Relaxed structures: LaAl4

In LaAl4, one La atom in 5 was replaced by Y or Hf. All runs used one cell of 25 atoms, in which the atoms and the lattice relaxed.

LaAl4 (Immm), relaxed in PBEsol:
{"group": "Immm", "cell": {"a": 4.298, "b": 4.301, "c": 11.235}, "sites": [["Al", "4i", 0, 0, 0.1131], ["Al", "4j", 0, 0.5, 0.2499], ["La", "2c", 0, 0, 0.5]]}

LaAl4 (Immm), relaxed in HSE06:
{"group": "Immm", "cell": {"a": 4.349, "b": 4.352, "c": 11.189}, "sites": [["Al", "4i", 0, 0, 0.3856], ["Al", "4j", 0, 0.5, 0.2501], ["La", "2a", 0, 0, 0]]}

LaAl4 (started in Immm), relaxed in HSE12s:
{"group": "I4/mmm", "cell": {"a": 4.35, "c": 11.197}, "sites": [["Al", "4d", 0, 0.5, 0.25], ["Al", "4e", 0, 0, 0.3856], ["La", "2a", 0, 0, 0]]}

Y substituting for La in LaAl4 (Immm), 1 in 5, relaxed in PBEsol:
{"group": "C2/m", "cell": {"a": 13.472, "b": 11.303, "c": 9.527, "beta": 134.99}, "sites": [["Al", "4g", 0, 0.1114, 0], ["Al", "4h", 0, 0.25, 0.5], ["Al", "8j", 0.0976, 0.388, 0.394], ["Al", "8j", 0.1006, 0.2477, 0.9006], ["Al", "8j", 0.1999, 0.2476, 0.3005], ["Al", "8j", 0.2036, 0.112, 0.8012], ["La", "4i", 0.099, 0, 0.3995], ["La", "4i", 0.1995, 0.5, 0.7984], ["Y", "2b", 0, 0.5, 0]]}

Y substituting for La in LaAl4 (Immm), 1 in 5, relaxed in HSE06:
{"group": "C2/m", "cell": {"a": 13.638, "b": 11.242, "c": 9.644, "beta": 134.99}, "sites": [["Al", "4g", 0, 0.1127, 0], ["Al", "4h", 0, 0.25, 0.5], ["Al", "8j", 0.0979, 0.3866, 0.3947], ["Al", "8j", 0.1003, 0.2482, 0.9007], ["Al", "8j", 0.1996, 0.2481, 0.3], ["Al", "8j", 0.2033, 0.1134, 0.8012], ["La", "4i", 0.0987, 0, 0.399], ["La", "4i", 0.1996, 0.5, 0.7983], ["Y", "2b", 0, 0.5, 0]]}

Y substituting for La in LaAl4 (Immm), 1 in 5, relaxed in HSE12s:
{"group": "C2/m", "cell": {"a": 13.637, "b": 11.252, "c": 9.643, "beta": 134.99}, "sites": [["Al", "4g", 0, 0.1128, 0], ["Al", "4h", 0, 0.25, 0.5], ["Al", "8j", 0.098, 0.3866, 0.3947], ["Al", "8j", 0.1003, 0.2483, 0.9007], ["Al", "8j", 0.1997, 0.2482, 0.3], ["Al", "8j", 0.2033, 0.1134, 0.8013], ["La", "4i", 0.0987, 0, 0.3991], ["La", "4i", 0.1996, 0.5, 0.7983], ["Y", "2b", 0, 0.5, 0]]}

Hf substituting for La in LaAl4 (Immm), 1 in 5, relaxed in PBEsol:
{"group": "C2/m", "cell": {"a": 13.258, "b": 11.454, "c": 9.375, "beta": 134.98}, "sites": [["Al", "4g", 0, 0.1088, 0], ["Al", "4h", 0, 0.25, 0.5], ["Al", "8j", 0.0927, 0.3901, 0.3791], ["Al", "8j", 0.1023, 0.2421, 0.9003], ["Al", "8j", 0.2019, 0.242, 0.3042], ["Al", "8j", 0.2136, 0.1099, 0.8063], ["Hf", "2b", 0, 0.5, 0], ["La", "4i", 0.0954, 0, 0.3975], ["La", "4i", 0.1979, 0.5, 0.7934]]}

Hf substituting for La in LaAl4 (Immm), 1 in 5, relaxed in HSE06:
{"group": "C2/m", "cell": {"a": 13.392, "b": 11.429, "c": 9.47, "beta": 134.98}, "sites": [["Al", "4g", 0, 0.1097, 0], ["Al", "4h", 0, 0.25, 0.5], ["Al", "8j", 0.0933, 0.3893, 0.381], ["Al", "8j", 0.1018, 0.2431, 0.9008], ["Al", "8j", 0.2011, 0.243, 0.3029], ["Al", "8j", 0.2123, 0.1107, 0.8055], ["Hf", "2b", 0, 0.5, 0], ["La", "4i", 0.0954, 0, 0.3972], ["La", "4i", 0.1982, 0.5, 0.7937]]}

Hf substituting for La in LaAl4 (Immm), 1 in 5, relaxed in HSE12s:
{"group": "C2/m", "cell": {"a": 13.398, "b": 11.43, "c": 9.474, "beta": 134.99}, "sites": [["Al", "4g", 0, 0.1098, 0], ["Al", "4h", 0, 0.25, 0.5], ["Al", "8j", 0.0935, 0.3893, 0.3813], ["Al", "8j", 0.1017, 0.2434, 0.9007], ["Al", "8j", 0.2011, 0.2433, 0.3028], ["Al", "8j", 0.2122, 0.1107, 0.8056], ["Hf", "2b", 0, 0.5, 0], ["La", "4i", 0.0954, 0, 0.3972], ["La", "4i", 0.1982, 0.5, 0.7936]]}
